Relaxed structures: Fe5Pt4Ni7

The amount of Al in Fe5Pt4Ni7 was varied, by putting it in place of one Fe atom (site 2 of 3) in cells of 32 and 16 atoms. In each cell the atoms and the lattice relaxed.

Fe5Pt4Ni7 (Pmmm), spin-polarized, relaxed in r2SCAN:
{"group": "Pmmm", "cell": {"a": 3.664, "b": 3.671, "c": 14.71}, "sites": [["Fe", "1g", 0, 0.5, 0.5], ["Fe", "2r", 0, 0.5, 0.2525], ["Fe", "2t", 0.5, 0.5, 0.1222], ["Ni", "1b", 0.5, 0, 0], ["Ni", "1d", 0.5, 0, 0.5], ["Ni", "1e", 0, 0.5, 0], ["Ni", "2s", 0.5, 0, 0.2514], ["Ni", "2t", 0.5, 0.5, 0.3764], ["Pt", "2q", 0, 0, 0.1247], ["Pt", "2q", 0, 0, 0.3758]]}

Al substituting for Fe (site 2 of 3) in Fe5Pt4Ni7 (Pmmm), 10% Al, spin-polarized, relaxed in r2SCAN:
32
Lattice="-3.6556 3.661 0 3.6556 3.661 0 0 -3.661 -14.8021" pbc="T T T"
Ni 0.014 -1.831 -14.78
Ni -1.828 0.022 -14.773
Ni 1.828 -0.022 -14.773
Ni -0.014 1.831 -14.78
Fe -1.828 1.831 -13.001
Fe 1.828 1.831 -12.96
Pt 0 0 -12.95
Pt 0 3.661 -12.95
Ni 0.017 -1.831 -11.079
Fe -1.828 -0.024 -11.065
Fe 1.828 0.024 -11.065
Ni -0.017 1.831 -11.079
Pt 0 0 -9.244
Ni -1.828 1.831 -9.237
Ni 1.828 1.831 -9.231
Pt 0 3.661 -9.244
Ni -0.002 -1.831 -7.408
Fe -1.828 0.007 -7.414
Ni 0.002 1.831 -7.408
Fe -1.828 3.654 -7.414
Pt 0 0 -5.575
Ni -1.828 1.831 -5.574
Ni 1.828 1.831 -5.59
Pt 0 3.661 -5.575
Fe 1.828 3.641 -3.765
Fe -1.828 3.681 -3.765
Ni 0.002 1.831 -3.742
Ni -0.002 5.492 -3.742
Pt 0 0 -1.858
Pt 0 3.661 -1.858
Al -1.828 1.831 -1.758
Fe 1.828 1.831 -1.781

Al substituting for Fe (site 2 of 3) in Fe5Pt4Ni7 (Pmmm), 10% Al, spin-polarized, relaxed in PBEsol:
32
Lattice="-3.6476 3.6259 0 3.6476 3.6259 0 0 -3.6259 -14.5801" pbc="T T T"
Ni 0.024 -1.813 -14.554
Ni -0.024 1.813 -14.554
Ni -1.824 0.025 -14.548
Ni 1.824 -0.025 -14.548
Pt 0 0 -12.754
Fe -1.824 1.813 -12.75
Fe 1.824 1.813 -12.762
Pt 0 3.626 -12.754
Ni 0 -1.813 -10.923
Fe -1.824 -0.004 -10.922
Fe 1.824 0.004 -10.922
Ni 0 1.813 -10.923
Pt 0 0 -9.11
Ni -1.824 1.813 -9.106
Ni 1.824 1.813 -9.104
Pt 0 3.626 -9.11
Fe -1.824 0.009 -7.303
Ni 0.005 1.813 -7.299
Ni 3.642 1.813 -7.299
Fe -1.824 3.617 -7.303
Pt 0 0 -5.488
Ni -1.824 1.813 -5.482
Ni 1.824 1.813 -5.488
Pt 0 3.626 -5.488
Ni -0.014 1.813 -3.68
Fe 1.824 3.574 -3.687
Fe -1.824 3.678 -3.687
Ni 0.014 5.439 -3.68
Pt 0 0 -1.822
Fe 1.824 1.813 -1.821
Pt 0 3.626 -1.822
Al -1.824 1.813 -1.747

Al substituting for Fe (site 2 of 3) in Fe5Pt4Ni7 (Pmmm), 20% Al, spin-polarized, relaxed in r2SCAN:
16
Lattice="0 -3.6677 0 -3.6452 0 0 0 0 -14.8484" pbc="T T T"
Ni 0 -1.834 -14.811
Ni -1.823 0 -14.794
Fe -1.823 -1.834 -13.035
Pt 0 0 -12.979
Ni 0 -1.834 -11.112
Fe -1.823 0 -11.088
Ni -1.823 -1.834 -9.267
Pt 0 0 -9.272
Ni 0 -1.834 -7.436
Fe -1.823 0 -7.442
Ni -1.823 -1.834 -5.613
Pt 0 0 -5.6
Ni 0 -1.834 -3.775
Fe -1.823 0 -3.794
Pt 0 0 -1.868
Al -1.823 -1.834 -1.751

Al substituting for Fe (site 2 of 3) in Fe5Pt4Ni7 (Pmmm), 20% Al, spin-polarized, relaxed in PBEsol:
16
Lattice="0 -3.6277 0 -3.636 0 0 0 0 -14.6638" pbc="T T T"
Ni 0 -1.814 -14.609
Ni -1.818 0 -14.603
Fe -1.818 -1.814 -12.813
Pt 0 0 -12.816
Ni 0 -1.814 -10.982
Fe -1.818 0 -10.985
Ni -1.818 -1.814 -9.16
Pt 0 0 -9.169
Ni 0 -1.814 -7.352
Fe -1.818 0 -7.361
Ni -1.818 -1.814 -5.52
Pt 0 0 -5.539
Ni 0 -1.814 -3.73
Fe -1.818 0 -3.749
Pt 0 0 -1.842
Al -1.818 -1.814 -1.743

Al substituting for Fe (site 2 of 3) in Fe5Pt4Ni7 (Pmmm), 20% Al, spin-polarized, relaxed in HSE06:
16
Lattice="0 -3.7095 0 -3.6588 0 0 0 0 -14.9653" pbc="T T T"
Ni 0 -1.855 -14.95
Ni -1.829 0 -14.944
Fe -1.829 -1.855 -13.078
Pt 0 0 -13.125
Ni 0 -1.855 -11.179
Fe -1.829 0 -11.179
Ni -1.829 -1.855 -9.32
Pt 0 0 -9.319
Ni 0 -1.855 -7.478
Fe -1.829 0 -7.51
Pt 0 0 -5.651
Ni -1.829 -1.855 -5.648
Ni 0 -1.855 -3.812
Fe -1.829 0 -3.832
Pt 0 0 -1.903
Al -1.829 -1.855 -1.76
